Computed properties of CaMgSn (P63mc)

The starting structure is a calculated one from the Alexandria database (agm002160308).

How was it computed?
We optimised the atoms and lattice with plane-wave PBEsol in our DFT code, keeping the symmetry. For comparison we relaxed it with the machine-learned potential PET-OMAD-S.

Computing times, on virtual CPUs of a shared Intel Xeon server
Method | k-points | One run
PBEsol (our DFT code) | 9×9×5 | 39 s on 1 CPU
r2SCAN (our DFT code) | 9×9×5 | 59 s on 1 CPU
rMS-RPBEl (VASP) | 9×9×5 | not given
HSE06 (VASP) | 8×8×6 | not given
PET-OMAD-S | n/a | under 1 s on 1 CPU
One run is the wall time to compute the 6-atom cell from scratch, at fixed geometry with those k-points, plus any analysis of its bands, orbitals and charges, which differs between methods. HSE06 (VASP) takes its exact exchange from every second k-point along each axis.

The plasma energy is the unscreened one, from the bands' slopes on the Fermi surface, which was sampled on a fine grid of its own, and not on the k-mesh. It is not the plasmon's energy, which is shifted by transitions between bands. Among metals that have been measured, Drude fits to optical data mostly come within 10% of such values for simple and noble metals. They are up to about 40% lower for transition metals and their compounds, and lower still for strongly correlated ones. The mean over directions is a root mean square. The product ρλ of resistivity and mean free path follows from the Fermi surface alone, which was sampled on a fine grid of its own, and not on the k-mesh. It assumes one mean free path λ for all electrons, and gives neither ρ nor λ by itself. The smaller it is, the less resistivity a thin film's or wire's surfaces add. As a guide to real films it is rough: among metals that have been measured, fits to resistivity against thickness match it for some, and are larger for most, at times tenfold. The mean over directions is a harmonic one.

Where are the atoms?
The crystal is hexagonal, P63mc (No. 186), with a = 4.888 Å, c = 7.516 Å. Its sites are Mg 2b (1/3, 2/3, 0.213); Ca 2a (0, 0, 0.500); Sn 2b (2/3, 1/3, 0.289).

What is known of its stability?
At 0 K, PBEsol finds no imaginary vibration in a supercell of 108 atoms.

What does the calculation predict?
Property | Method and value
Formation energy (eV/atom) | PBEsol gives −0.567, PET-OMAD-S gives −0.568
Volume per atom (Å³) | PBEsol gives 25.92, PET-OMAD-S gives 25.94
Drude plasma energy (mean over directions), in eV | PBEsol gives 2.07
Resistivity times mean free path, ρλ (mean over directions), in 10⁻¹⁶ Ω m² | PBEsol gives 65.8

It has no band gap in PBEsol, and the states at the Fermi level are mainly Sn p and Ca d. It has none in HSE06 either. Local-orbital optB88-vdW in the program CP2K has no result, as it failed a test of convergence.

What has been measured?
A sample of this composition has been made, with a cell that fits Pnma (quoted by Freccero et al., 2023).